Relaxed structures from a DFT study of interstitial Co in BAs (F-43m)

They can include metastable forms and reference structures, such as a clean host or a free molecule. Learned potentials proposed many of the starting structures, and made any amorphous part.

A periodic cell (As27B27Co, charge +3), relaxed in r2SCAN:
55
Lattice="-7.1767 0 7.1767 0 7.1767 7.1767 -7.1767 7.1767 0" pbc="T T T"
B -4.806 7.145 2.344
B -0.016 2.363 2.353
B -2.407 4.763 2.375
As -3.6 3.575 3.58
As -5.98 5.971 3.59
As -8.377 8.376 3.589
B -7.177 7.175 4.748
B -4.855 9.477 4.735
B -2.404 2.39 4.768
B -9.555 4.817 4.782
B -4.788 4.767 4.769
B -0.024 4.793 4.793
B -2.378 7.138 4.792
As -5.985 3.581 5.973
As -8.348 6 5.982
As -3.601 5.959 5.979
As -10.769 8.37 5.97
As -5.999 8.365 6.003
As -8.391 10.754 5.98
B -7.187 4.765 7.148
B -9.589 7.162 7.145
B -4.808 2.366 7.153
B -2.382 4.795 7.164
B -4.782 7.163 7.159
B -2.389 9.523 7.166
B -7.196 9.572 7.163
B -4.83 11.957 7.161
B -7.187 14.342 7.179
As -10.779 10.752 8.304
As -8.381 3.586 8.363
As -10.766 5.958 8.356
As -5.998 5.978 8.357
As -8.384 8.349 8.36
As -13.165 8.358 8.362
As -3.607 8.363 8.379
As -5.998 10.745 8.377
As -8.383 13.153 8.371
B -4.802 4.798 9.528
B -2.388 7.179 9.548
B -9.565 9.543 9.52
B -7.181 11.971 9.543
B -7.192 7.159 9.56
B -4.799 9.559 9.562
As -8.384 5.959 10.755
As -10.767 8.26 10.77
As -6 8.361 10.754
Co -10.796 10.691 10.843
As -8.316 10.74 10.775
As -13.241 10.78 10.757
As -10.791 13.226 10.767
B -4.821 7.184 11.97
B -7.178 9.534 11.974
As -8.374 8.341 13.162
As -10.736 10.787 13.236
As -13.182 13.16 13.161

A periodic cell (As27B27Co, charge +3, atomic moments summing to 3.4 μB), relaxed in r2SCAN:
55
Lattice="-7.1767 0 7.1767 0 7.1767 7.1767 -7.1767 7.1767 0" pbc="T T T"
B -2.371 2.369 0.01
B -4.805 4.803 0.01
B -7.176 7.175 0.006
B -2.373 0.01 2.372
B -4.782 2.393 2.391
B -0.012 2.371 2.372
B -7.164 4.802 2.372
B -2.395 4.779 2.391
B -4.803 7.163 2.372
As -3.588 3.586 3.592
As -5.978 5.975 3.598
As -8.376 8.375 3.599
B -4.807 0.012 4.809
B -7.163 2.369 4.809
B -2.397 2.395 4.782
B -9.544 4.804 4.799
B -4.78 4.778 4.782
B -0.013 4.805 4.808
B -7.177 7.175 4.769
B -2.37 7.161 4.809
B -4.809 9.545 4.798
As -5.976 3.591 5.983
As -8.357 5.997 6.004
As -3.592 5.974 5.983
As -10.761 8.376 5.983
As -5.996 8.353 6.004
As -8.376 10.759 5.983
B -4.804 2.371 7.167
B -7.173 4.767 7.174
B -2.372 4.802 7.166
B -9.583 7.18 7.175
B -4.77 7.17 7.174
B -7.18 9.582 7.174
As -10.765 10.763 8.286
As -8.376 3.591 8.376
As -10.761 5.973 8.376
As -5.998 5.999 8.367
As -13.162 8.366 8.372
As -8.355 8.351 8.367
As -3.592 8.377 8.376
As -5.977 10.758 8.376
As -8.367 13.16 8.372
B -4.798 4.792 9.542
B -9.556 9.558 9.543
B -7.177 7.175 9.582
As -8.377 5.974 10.768
As -10.766 8.275 10.775
As -5.976 8.376 10.768
As -13.251 10.761 10.776
Co -10.766 10.764 10.765
As -8.28 10.766 10.776
As -10.763 13.251 10.775
As -8.366 8.364 13.167
As -10.765 10.763 13.248
As -13.164 13.163 13.168

A periodic cell (As27B27Co, charge +3, atomic moments summing to 1.9 μB), relaxed in r2SCAN:
55
Lattice="-7.1767 0 7.1767 0 7.1767 7.1767 -7.1767 7.1767 0" pbc="T T T"
B -0.011 2.373 2.364
B -4.801 7.164 2.364
As -3.588 3.587 3.597
As -5.979 5.977 3.6
As -8.373 8.373 3.6
B -4.803 0.013 4.798
B -7.163 2.371 4.798
B -2.396 2.394 4.775
B -9.527 4.824 4.784
B -4.781 4.778 4.775
B -0.015 4.801 4.798
B -7.176 7.175 4.761
B -2.373 7.16 4.798
B -4.827 9.524 4.78
As -5.978 3.589 5.988
As -8.355 5.995 6.02
As -3.591 5.974 5.988
As -10.761 8.375 5.989
As -5.996 8.356 6.02
As -8.376 10.76 5.989
B -4.802 2.374 7.159
B -7.171 4.773 7.17
B -2.375 4.799 7.159
B -9.578 7.18 7.17
B -4.775 7.17 7.17
B 0 7.175 7.175
B -2.375 9.55 7.176
B -7.182 9.577 7.17
B -4.803 11.976 7.176
As -10.764 10.762 8.297
As -8.372 3.591 8.384
As -10.762 5.977 8.384
As -5.985 5.985 8.383
As -13.16 8.367 8.373
As -8.367 8.365 8.382
As -3.591 8.372 8.384
As -5.981 10.759 8.384
As -8.369 13.159 8.373
B -4.789 4.788 9.532
B -2.375 7.186 9.541
B -9.562 9.562 9.532
B -7.166 11.977 9.541
B -9.57 4.781 9.561
B -7.177 7.174 9.569
B -4.783 9.569 9.561
As -8.374 5.977 10.774
As -10.768 8.287 10.78
As -5.98 8.372 10.773
As -13.24 10.76 10.781
Co -10.768 10.765 10.824
As -8.291 10.766 10.781
As -10.761 13.24 10.782
As -8.367 8.364 13.168
As -13.163 13.162 13.168
As -10.764 10.765 13.255

A periodic cell (As27B27Co, charge +1, atomic moments summing to 1.9 μB), relaxed in r2SCAN:
55
Lattice="-7.1767 0 7.1767 0 7.1767 7.1767 -7.1767 7.1767 0" pbc="T T T"
B -2.375 2.373 0.018
B -4.802 4.8 0.019
B -7.176 7.176 0.01
B -2.377 0.01 2.382
B -4.782 2.393 2.4
B -0.008 2.377 2.384
B -7.167 4.797 2.383
B -2.394 4.78 2.401
B -4.797 7.165 2.385
As -3.588 3.586 3.589
As -5.981 5.979 3.59
As -8.372 8.371 3.591
B -4.804 0.014 4.806
B -7.163 2.373 4.806
B -2.394 2.392 4.787
B -9.546 4.808 4.81
B -4.782 4.78 4.787
B -0.012 4.8 4.806
B -7.179 7.172 4.784
B -2.374 7.16 4.806
B -4.808 9.541 4.818
As -5.979 3.589 5.98
As -8.364 5.986 5.988
As -3.591 5.976 5.98
As -10.763 8.372 5.98
As -5.995 8.358 5.987
As -8.373 10.76 5.98
B -4.8 2.374 7.171
B -7.179 4.775 7.179
B -2.376 4.798 7.17
B -9.575 7.172 7.178
B -4.779 7.176 7.178
B -7.175 9.572 7.179
As -10.765 10.763 8.3
As -8.372 3.588 8.375
As -10.762 5.979 8.375
As -5.988 5.986 8.359
As -13.158 8.369 8.372
As -8.365 8.362 8.36
As -3.591 8.371 8.374
As -5.982 10.761 8.374
As -8.371 13.158 8.37
B -4.81 4.811 9.547
B -9.542 9.539 9.547
B -7.176 7.174 9.575
As -8.372 5.978 10.762
As -10.756 8.3 10.766
As -5.982 8.372 10.761
As -13.227 10.771 10.766
Co -10.759 10.776 10.76
As -8.299 10.754 10.762
As -10.773 13.233 10.764
As -8.369 8.366 13.162
As -10.769 10.76 13.236
As -13.162 13.161 13.163

A periodic cell (As27B27Co, charge -1), relaxed in r2SCAN:
55
Lattice="-7.1767 0 7.1767 0 7.1767 7.1767 -7.1767 7.1767 0" pbc="T T T"
B -0.014 0.016 0.026
B -2.403 2.404 0.03
B -4.803 4.802 0.035
B -2.401 0.017 2.414
B -4.799 2.403 2.415
B -0.011 2.403 2.414
B -7.189 4.799 2.413
B -2.404 4.797 2.416
B -4.8 7.186 2.414
As -3.601 3.599 3.605
As -5.995 5.993 3.602
As -8.379 8.383 3.603
B -4.803 0.02 4.815
B -7.186 2.403 4.812
B -2.403 2.403 4.807
B -9.591 4.808 4.84
B -4.796 4.797 4.807
B -0.018 4.8 4.813
B -7.189 7.185 4.805
B -2.399 7.182 4.813
B -4.805 9.574 4.851
As -5.993 3.597 5.996
As -8.392 5.98 5.981
As -3.597 5.993 5.997
As -10.778 8.383 5.998
As -5.985 8.385 5.983
As -8.382 10.777 5.999
B -4.799 2.402 7.19
B -7.191 4.797 7.192
B -2.399 4.8 7.19
B -9.575 7.179 7.188
B -4.8 7.188 7.193
B -7.18 9.573 7.189
As -10.771 10.773 8.332
As -8.38 3.601 8.387
As -10.777 5.997 8.386
As -5.991 5.987 8.38
As -13.165 8.389 8.39
As -8.377 8.376 8.369
As -3.603 8.381 8.385
As -5.999 10.776 8.386
As -8.389 13.167 8.39
B -4.824 4.837 9.584
B -7.185 7.185 9.576
B -9.527 9.526 9.56
Co -10.764 10.723 10.642
As -8.38 5.995 10.781
As -10.762 8.34 10.767
As -5.998 8.381 10.783
As -13.202 10.787 10.775
As -8.349 10.763 10.765
As -10.787 13.207 10.774
As -8.39 8.39 13.172
As -10.785 10.779 13.213
As -13.169 13.168 13.175

A periodic cell (As27B27Co, atomic moments summing to 1 μB), relaxed in r2SCAN:
55
Lattice="-7.1767 0 7.1767 0 7.1767 7.1767 -7.1767 7.1767 0" pbc="T T T"
B -2.382 2.382 0.022
B -4.793 4.79 0.021
B -7.176 7.174 0.007
B -2.382 0.008 2.385
B -4.786 2.391 2.402
B -7.173 4.795 2.385
B -2.39 4.781 2.401
B -4.793 7.166 2.387
B -7.178 9.556 2.387
As -3.588 3.586 3.589
As -5.984 5.981 3.588
As -8.368 8.369 3.588
B -4.796 0.007 4.799
B -7.175 2.38 4.8
B -9.555 4.805 4.834
B -4.786 4.781 4.787
B -7.177 7.174 4.791
B -2.381 7.166 4.8
B -4.799 9.543 4.834
B -9.567 9.567 4.787
B -7.178 11.969 4.801
As -5.985 3.587 5.978
As -8.369 5.982 5.987
As -3.59 5.979 5.978
As -10.764 8.37 5.977
As -5.986 8.366 5.986
As -8.369 10.762 5.978
B -4.794 2.381 7.163
B -7.176 4.782 7.181
B -2.383 4.791 7.163
B -9.572 7.174 7.181
B -4.782 7.176 7.181
B -7.177 9.567 7.181
As -10.766 10.763 8.304
As -8.367 3.588 8.375
As -10.762 5.98 8.374
As -5.982 5.981 8.368
As -13.154 8.37 8.366
As -8.372 8.369 8.368
As -3.591 8.37 8.374
As -5.986 10.761 8.374
As -8.376 13.156 8.366
B -4.796 4.804 9.546
B -9.559 9.546 9.547
B -7.178 7.175 9.569
Co -10.761 10.771 10.743
As -8.368 5.979 10.766
As -10.764 8.313 10.766
As -5.986 8.37 10.765
As -13.208 10.762 10.767
As -8.319 10.766 10.765
As -10.765 13.215 10.764
As -8.376 8.37 13.163
As -10.766 10.761 13.223
As -13.154 13.155 13.162

A periodic cell (As27B27Co, charge +2, atomic moments summing to 2.6 μB), relaxed in r2SCAN:
55
Lattice="-7.1767 0 7.1767 0 7.1767 7.1767 -7.1767 7.1767 0" pbc="T T T"
B -0.021 2.364 2.363
B -2.404 4.77 2.38
B -4.812 7.151 2.363
As -3.599 3.576 3.58
As -5.992 5.966 3.583
As -8.384 8.362 3.583
B -2.406 2.383 4.771
B -9.544 4.809 4.785
B -4.792 4.768 4.771
B -0.025 4.79 4.795
B -2.384 7.147 4.795
B -7.188 7.164 4.76
B -4.831 9.52 4.785
As -5.989 3.579 5.974
As -8.37 5.982 5.996
As -3.602 5.964 5.974
As -6.005 8.346 5.995
As -10.773 8.364 5.974
As -8.386 10.75 5.973
B -4.811 2.364 7.156
B -7.185 4.765 7.166
B -2.387 4.788 7.156
B -9.586 7.168 7.167
B -4.789 7.161 7.166
B -0.011 7.164 7.172
B -2.385 9.539 7.173
B -7.19 9.563 7.166
B -4.813 11.965 7.172
As -10.777 10.753 8.286
As -8.384 3.579 8.365
As -10.774 5.965 8.365
As -5.999 5.977 8.36
As -13.17 8.357 8.36
As -8.376 8.354 8.36
As -3.602 8.362 8.366
As -5.991 10.749 8.365
As -8.381 13.147 8.361
B -4.809 4.787 9.53
B -2.387 7.176 9.54
B -9.567 9.542 9.531
B -7.177 11.964 9.539
B -7.188 7.165 9.564
B -4.794 9.558 9.557
As -8.384 5.966 10.756
As -10.777 8.274 10.762
As -5.991 8.361 10.756
Co -10.773 10.744 10.775
As -13.247 10.753 10.761
As -8.303 10.754 10.764
As -10.776 13.226 10.761
B -4.814 7.18 11.972
B -7.172 9.537 11.971
As -8.378 8.353 13.152
As -10.775 10.752 13.229
As -13.174 13.152 13.152

A periodic cell (As27B27Co, charge +2, atomic moments summing to 1.1 μB), relaxed in r2SCAN:
55
Lattice="-7.1767 0 7.1767 0 7.1767 7.1767 -7.1767 7.1767 0" pbc="T T T"
B -0.025 2.362 2.361
B -2.405 4.77 2.384
B -4.814 7.149 2.359
As -3.599 3.577 3.586
As -5.991 5.967 3.585
As -8.385 8.361 3.584
B -2.404 2.382 4.772
B -9.549 4.804 4.791
B -4.794 4.771 4.772
B -0.022 4.79 4.789
B -7.187 7.165 4.763
B -2.384 7.15 4.791
B -4.829 9.523 4.789
As -5.991 3.578 5.974
As -8.371 5.983 5.99
As -3.6 5.967 5.975
As -6.005 8.348 5.992
As -10.774 8.362 5.973
As -8.382 10.752 5.974
B -4.813 2.362 7.149
B -7.188 4.766 7.162
B -2.386 4.787 7.151
B -9.587 7.165 7.163
B -4.788 7.166 7.163
B -0.011 7.163 7.169
B -2.385 9.54 7.179
B -7.187 9.564 7.164
B -4.811 11.966 7.178
As -10.778 10.752 8.281
As -8.382 3.58 8.37
As -10.772 5.969 8.371
As -6.002 5.98 8.36
As -13.171 8.358 8.361
As -8.374 8.351 8.361
As -3.6 8.361 8.37
As -5.991 10.752 8.37
As -8.381 13.147 8.362
B -4.816 4.789 9.522
B -2.387 7.176 9.539
B -9.564 9.538 9.52
B -7.175 11.965 9.538
B -7.187 7.166 9.568
B -4.792 9.56 9.56
As -8.384 5.967 10.76
As -10.782 8.27 10.764
As -5.988 8.364 10.761
As -13.25 10.749 10.759
Co -10.772 10.736 10.762
As -8.303 10.756 10.764
As -10.774 13.224 10.762
B -4.813 7.176 11.966
B -7.175 9.539 11.966
As -8.38 8.357 13.157
As -10.775 10.752 13.241
As -13.17 13.148 13.157

A periodic cell (As27B27Co, atomic moments summing to 1 μB), relaxed in r2SCAN:
55
Lattice="-7.1767 0 7.1767 0 7.1767 7.1767 -7.1767 7.1767 0" pbc="T T T"
B -4.761 2.384 2.38
B -7.147 4.776 2.38
B -9.54 7.173 2.389
Co -3.526 5.974 3.364
As -3.549 3.525 3.582
As -5.996 5.983 3.58
As -8.338 8.37 3.574
B -7.148 2.388 4.774
B -9.541 4.78 4.775
B -4.75 4.778 4.816
B -11.933 7.174 4.776
B -7.15 7.183 4.789
B -2.37 7.167 4.819
B -9.525 9.555 4.791
As -5.953 3.583 5.969
As -8.341 5.977 5.961
As -3.558 5.973 6.032
As -10.735 8.373 5.964
As -5.95 8.367 5.976
As -8.345 10.759 5.977
B -9.522 7.19 7.14
B -9.543 2.382 7.164
B -7.144 4.784 7.163
B -14.329 7.171 7.165
B -4.764 7.177 7.19
B -11.93 9.566 7.165
B -7.145 9.565 7.177
B -9.532 11.945 7.192
As -10.727 5.979 8.248
As -8.335 3.576 8.342
As -13.136 8.374 8.348
As -5.956 5.976 8.364
As -8.347 8.37 8.361
As -3.561 8.37 8.363
As -10.739 10.758 8.365
As -5.947 10.765 8.359
As -8.342 13.153 8.364
B -9.498 4.735 9.527
B -11.962 7.204 9.524
B -7.144 7.18 9.555
B -14.324 9.566 9.553
B -9.533 9.571 9.557
B -11.934 11.956 9.567
As -8.28 5.968 10.757
As -10.744 8.424 10.752
As -5.955 8.37 10.751
As -13.133 10.757 10.755
As -8.342 10.762 10.751
As -10.738 13.154 10.754
B -11.943 9.572 11.968
B -14.317 11.944 11.97
As -8.347 8.367 13.141
As -10.738 10.759 13.144
As -13.133 13.153 13.142
B -11.944 11.949 14.323

A periodic cell (As27B27Co, charge -1), relaxed in r2SCAN:
55
Lattice="-7.1767 0 7.1767 0 7.1767 7.1767 -7.1767 7.1767 0" pbc="T T T"
B -4.757 2.375 2.394
B -7.13 4.748 2.39
B -9.524 7.157 2.452
As -3.557 3.561 3.576
As -5.945 5.948 3.573
As -8.333 8.348 3.56
B -4.753 4.744 4.765
B -9.533 4.75 4.782
B -11.929 7.148 4.781
B -7.142 7.155 4.764
B -9.527 9.539 4.766
As -3.547 5.947 5.886
As -5.942 8.344 5.949
As -5.945 3.558 5.962
As -8.334 5.953 5.955
As -10.728 8.346 5.957
As -8.336 10.741 5.953
B -7.136 9.545 7.149
B -9.531 2.373 7.161
B -7.15 4.751 7.161
B -14.31 7.15 7.163
B -9.531 7.149 7.163
B -4.811 7.169 7.154
B -11.933 9.528 7.161
B -9.516 11.872 7.159
Co -3.371 6.148 8.139
As -8.337 3.559 8.348
As -5.983 5.962 8.337
As -8.33 8.349 8.35
As -3.566 8.417 8.348
As -10.724 10.698 8.337
As -8.271 13.115 8.349
As -10.728 5.952 8.353
As -13.124 8.344 8.35
As -5.946 10.733 8.361
B -11.91 11.945 9.55
B -9.534 4.755 9.558
B -11.927 7.146 9.556
B -7.146 7.149 9.56
B -14.31 9.549 9.551
B -9.53 9.532 9.559
As -8.332 5.953 10.744
As -10.725 8.345 10.742
As -5.944 8.34 10.747
As -8.341 10.737 10.745
As -13.105 10.752 10.729
As -10.721 13.135 10.785
B -9.53 7.149 11.929
B -11.925 9.545 11.939
B -14.309 11.934 11.942
B -7.147 9.535 11.953
As -8.347 8.335 13.143
As -10.727 10.733 13.136
As -13.122 13.133 13.138
B -11.926 11.931 14.342

A periodic cell (As64B64Co, charge +1, atomic moments summing to 1.9 μB), relaxed in r2SCAN:
129
Lattice="-9.5689 0 9.5689 0 9.5689 9.5689 -9.5689 9.5689 0" pbc="T T T"
B -0.002 0.003 0.002
B -2.39 2.391 0.001
B -4.766 4.767 0.021
B -7.196 7.195 0.022
B -2.391 0.001 2.391
B -4.78 2.393 2.391
B -0.001 2.392 2.391
B -7.176 4.786 2.395
B -2.392 4.781 2.392
B -9.57 7.182 2.393
B -4.786 7.176 2.395
B -7.18 9.571 2.393
As -3.588 3.588 3.588
As -5.981 5.98 3.59
As -8.372 8.373 3.588
As -10.765 10.765 3.585
B -4.765 0.024 4.764
B -7.176 2.396 4.785
B -2.391 2.393 4.78
B -9.565 4.785 4.785
B -4.784 4.784 4.784
B -0.022 4.766 4.766
B -11.937 7.196 4.765
B -7.177 7.177 4.783
B -2.396 7.176 4.787
B -9.569 9.57 4.78
B -4.785 9.565 4.786
B -7.196 11.939 4.767
As -5.981 3.591 5.98
As -8.369 5.98 5.98
As -3.592 5.98 5.981
As -10.755 8.38 5.981
As -5.981 8.369 5.981
As -13.151 10.775 5.981
As -8.379 10.756 5.982
As -10.773 13.152 5.983
B -7.194 0.021 7.194
B -9.57 2.393 7.179
B -4.786 2.396 7.175
B -11.941 4.768 7.194
B -7.178 4.784 7.177
B -2.396 4.786 7.176
B -14.323 7.207 7.207
B -9.565 7.175 7.175
B -4.783 7.178 7.178
B -0.02 7.195 7.194
B -11.957 9.574 7.172
B -7.175 9.565 7.176
B -2.392 9.57 7.179
B -4.768 11.942 7.195
B -9.574 11.956 7.174
B -7.207 14.322 7.208
As -8.373 3.588 8.373
As -10.757 5.981 8.378
As -5.981 5.981 8.369
As -13.142 8.388 8.387
As -8.374 8.373 8.373
As -3.588 8.374 8.373
As -15.549 10.774 8.378
As -10.765 10.764 8.374
As -5.981 10.757 8.378
As -8.389 13.141 8.388
As -13.157 13.156 8.373
As -10.773 15.549 8.378
B -7.18 2.393 9.569
B -9.57 4.781 9.569
B -4.786 4.787 9.565
B -11.957 7.173 9.572
B -7.175 7.176 9.565
B -2.392 7.181 9.569
B -14.358 9.572 9.572
B -9.569 9.569 9.57
B -4.78 9.571 9.569
B -11.961 11.961 9.569
B -7.173 11.957 9.573
B -9.573 14.358 9.572
As -10.764 3.586 10.765
As -13.151 5.982 10.773
As -8.379 5.981 10.755
As -15.549 8.379 10.774
As -10.767 8.373 10.765
As -5.981 8.38 10.755
As -17.943 10.766 10.765
As -13.157 10.763 10.763
As -8.373 10.766 10.765
As -3.584 10.765 10.765
As -15.548 13.152 10.757
As -10.764 13.157 10.764
As -5.981 13.152 10.773
As -13.151 15.548 10.756
As -8.38 15.549 10.774
As -10.765 17.943 10.765
B -7.194 4.768 11.94
B -4.767 7.196 11.938
B -9.573 7.174 11.956
B -11.962 9.569 11.961
B -7.173 9.574 11.956
B -14.357 11.956 11.956
B -9.57 11.961 11.961
B -11.957 14.357 11.956
As -8.388 8.388 13.141
As -5.982 10.775 13.15
As -13.142 13.142 13.141
As -15.548 15.55 13.073
As -10.773 5.982 13.151
As -13.156 8.372 13.156
As -15.547 10.757 13.152
As -10.765 10.764 13.157
As -17.944 13.155 13.154
As -8.373 13.156 13.155
As -10.756 15.547 13.15
As -13.154 17.944 13.154
B -7.208 7.207 14.322
B -14.322 14.321 14.323
B -9.573 9.573 14.357
B -11.957 11.957 14.357
As -10.773 8.379 15.548
As -13.152 10.758 15.549
As -8.379 10.773 15.549
As -15.551 13.075 15.549
As -10.758 13.152 15.548
As -18.025 15.548 15.549
Co -15.547 15.557 15.548
As -13.072 15.551 15.546
As -15.547 18.029 15.547
As -10.765 10.765 17.943
As -13.153 13.153 17.945
As -17.945 17.946 17.945
As -15.551 15.549 18.026

A periodic cell (As64B64Co, charge -1), relaxed in r2SCAN:
129
Lattice="-9.5689 0 9.5689 0 9.5689 9.5689 -9.5689 9.5689 0" pbc="T T T"
B -0.002 0.002 0.004
B -2.394 2.395 0.005
B -4.778 4.78 0.015
B -7.184 7.186 0.018
B -4.789 2.394 2.398
B -7.179 4.786 2.395
B -2.393 4.79 2.398
B -9.572 7.175 2.398
B -4.785 7.179 2.395
B -11.964 9.569 2.399
B -7.175 9.572 2.397
B -9.568 11.966 2.399
As -3.589 3.591 3.591
As -5.982 5.984 3.59
As -8.376 8.377 3.591
As -10.766 10.768 3.594
B -4.782 0.006 4.783
B -7.179 2.393 4.787
B -2.394 2.396 4.791
B -9.573 4.785 4.787
B -4.787 4.787 4.788
B -0.004 4.785 4.784
B -11.957 7.181 4.786
B -7.179 7.18 4.788
B -2.392 7.179 4.787
B -9.57 9.572 4.792
B -7.18 11.959 4.785
As -5.982 3.589 5.983
As -8.376 5.982 5.982
As -3.588 5.983 5.984
As -10.767 8.377 5.981
As -5.982 8.377 5.983
As -13.157 10.766 5.98
As -8.375 10.769 5.981
As -10.763 13.158 5.981
B -7.186 0.014 7.189
B -9.571 2.395 7.175
B -4.785 2.393 7.179
B -11.953 4.781 7.189
B -7.179 4.787 7.179
B -2.392 4.787 7.179
B -14.361 7.183 7.197
B -9.571 7.18 7.18
B -4.786 7.18 7.18
B -0.012 7.189 7.189
B -11.964 9.57 7.179
B -7.178 9.573 7.18
B -2.394 9.571 7.175
B -9.57 11.964 7.18
B -4.778 11.954 7.189
B -7.187 14.356 7.21
As -8.377 3.59 8.376
As -10.766 5.981 8.378
As -5.981 5.982 8.377
As -13.166 8.366 8.364
As -8.375 8.377 8.376
As -3.589 8.377 8.376
As -15.552 10.768 8.379
As -10.767 10.766 8.372
As -5.98 10.767 8.38
As -13.157 13.158 8.374
As -8.368 13.165 8.367
As -10.765 15.553 8.378
B -7.176 2.395 9.57
B -9.571 4.791 9.57
B -11.966 7.18 9.567
B -7.179 7.179 9.571
B -2.395 7.175 9.569
B -14.352 9.568 9.566
B -9.572 9.573 9.572
B -4.789 9.572 9.571
B -11.961 11.961 9.571
B -7.18 11.967 9.569
B -14.354 14.353 9.573
B -9.568 14.352 9.569
As -10.765 3.593 10.769
As -13.154 5.981 10.769
As -8.378 5.98 10.764
As -15.55 8.38 10.77
As -10.769 8.371 10.762
As -5.98 8.38 10.764
As -17.942 10.768 10.769
As -13.161 10.762 10.762
As -8.37 10.769 10.764
As -3.591 10.767 10.769
As -15.554 13.154 10.766
As -10.763 13.16 10.764
As -5.98 13.157 10.769
As -13.155 15.554 10.765
As -8.379 15.552 10.769
As -10.768 17.941 10.769
B -7.186 4.781 11.951
B -9.573 7.181 11.958
B -4.78 7.187 11.951
B -11.961 9.57 11.959
B -7.18 9.573 11.96
B -14.351 11.958 11.956
B -9.57 11.961 11.96
B -11.959 14.351 11.956
As -13.151 13.15 13.149
As -15.548 15.548 13.093
As -10.764 5.983 13.157
As -13.156 8.376 13.158
As -8.376 8.375 13.153
As -15.551 10.768 13.156
As -10.766 10.764 13.158
As -5.982 10.765 13.158
As -17.938 13.161 13.163
As -8.375 13.157 13.158
As -10.769 15.55 13.157
As -13.159 17.938 13.161
B -7.216 7.222 14.341
B -9.57 9.572 14.348
B -11.958 11.958 14.348
B -14.298 14.301 14.322
B -14.354 9.573 14.355
Co -15.542 15.507 15.405
As -15.538 13.113 15.548
As -13.116 15.537 15.546
As -10.766 8.38 15.551
As -13.155 10.767 15.552
As -8.379 10.766 15.552
As -10.769 13.155 15.552
As -17.985 15.562 15.553
As -15.562 17.986 15.551
As -10.767 10.767 17.944
As -13.158 13.159 17.945
As -17.942 17.944 17.948
As -15.552 15.551 17.991

A periodic cell (As64B64Co, atomic moments summing to 1 μB), relaxed in r2SCAN:
129
Lattice="-9.5689 0 9.5689 0 9.5689 9.5689 -9.5689 9.5689 0" pbc="T T T"
B -2.392 2.392 -0.001
B -4.775 4.77 0.017
B -7.184 7.188 0.018
B -2.393 -0.001 2.393
B -4.785 2.392 2.392
B 0.001 2.392 2.392
B -7.177 4.785 2.394
B -2.392 4.785 2.392
B -9.569 7.177 2.393
B -4.783 7.176 2.394
As -3.587 3.587 3.586
As -5.98 5.98 3.589
As -8.373 8.374 3.586
As -10.765 10.765 3.586
B -4.775 0.018 4.773
B -7.176 2.394 4.786
B -2.391 2.393 4.784
B -9.568 4.785 4.785
B -4.783 4.784 4.783
B -0.014 4.771 4.77
B -11.948 7.19 4.772
B -7.177 7.178 4.783
B -2.392 7.176 4.786
B -9.569 9.569 4.783
B -4.784 9.568 4.786
B -7.186 11.945 4.772
As -5.98 3.591 5.98
As -8.371 5.981 5.98
As -3.59 5.981 5.981
As -10.761 8.379 5.98
As -5.981 8.371 5.981
As -13.151 10.77 5.98
As -8.377 10.761 5.979
As -10.768 13.152 5.981
B -7.185 0.02 7.19
B -9.569 2.393 7.178
B -4.784 2.394 7.175
B -11.948 4.77 7.19
B -7.178 4.784 7.178
B -2.393 4.786 7.176
B -14.337 7.201 7.208
B -9.569 7.176 7.176
B -4.784 7.178 7.178
B -0.011 7.19 7.189
B -11.959 9.572 7.177
B -7.177 9.567 7.176
B -2.391 9.569 7.178
B -4.776 11.943 7.191
B -9.569 11.959 7.177
B -7.191 14.327 7.204
As -8.373 3.588 8.374
As -10.762 5.981 8.378
As -5.98 5.981 8.372
As -13.152 8.38 8.379
As -8.376 8.374 8.373
As -3.587 8.374 8.374
As -15.547 10.772 8.379
As -10.764 10.765 8.371
As -5.982 10.758 8.38
As -13.155 13.156 8.373
As -8.377 13.152 8.379
As -10.767 15.549 8.377
B -7.176 2.393 9.569
B -9.57 4.784 9.568
B -4.784 4.786 9.567
B -11.961 7.177 9.571
B -7.177 7.177 9.566
B -2.39 7.178 9.568
B -19.135 9.567 9.567
B -14.354 9.572 9.572
B -9.57 9.57 9.571
B -4.784 9.57 9.569
B -11.96 11.96 9.569
B -7.176 11.96 9.572
B -9.57 14.353 9.572
As -10.765 3.586 10.764
As -13.154 5.979 10.768
As -8.378 5.979 10.758
As -15.547 8.377 10.771
As -10.767 8.372 10.764
As -5.98 8.378 10.758
As -17.942 10.764 10.764
As -13.159 10.766 10.765
As -8.371 10.765 10.766
As -3.586 10.764 10.765
As -15.549 13.152 10.759
As -10.766 13.158 10.765
As -5.981 13.152 10.771
As -8.377 15.549 10.77
As -13.152 15.552 10.76
As -10.764 17.943 10.765
B -7.188 4.772 11.942
B -4.774 7.19 11.943
B -9.571 7.177 11.956
B -16.744 9.569 11.961
B -11.961 9.57 11.96
B -7.176 9.571 11.958
B -14.354 11.96 11.959
B -9.57 11.961 11.96
B -11.96 14.355 11.958
As -8.382 8.38 13.149
As -15.55 15.55 13.086
As -10.768 5.981 13.151
As -13.155 8.373 13.157
As -15.548 10.759 13.152
As -10.765 10.765 13.157
As -5.981 10.77 13.152
As -17.94 13.155 13.155
As -13.15 13.151 13.15
As -8.374 13.155 13.156
As -10.762 15.549 13.153
As -13.159 17.943 13.157
B -7.197 7.209 14.32
B -14.335 14.32 14.325
B -9.571 9.572 14.352
B -11.96 11.958 14.353
As -10.767 8.378 15.549
As -8.378 10.769 15.549
As -15.548 13.092 15.549
As -10.762 13.151 15.549
As -18.008 15.548 15.548
As -13.09 15.548 15.55
Co -15.548 15.565 15.52
As -15.55 18.009 15.549
As -13.152 10.761 15.552
As -10.764 10.764 17.943
As -13.158 13.154 17.942
As -17.936 17.942 17.942
As -15.547 15.548 18.005
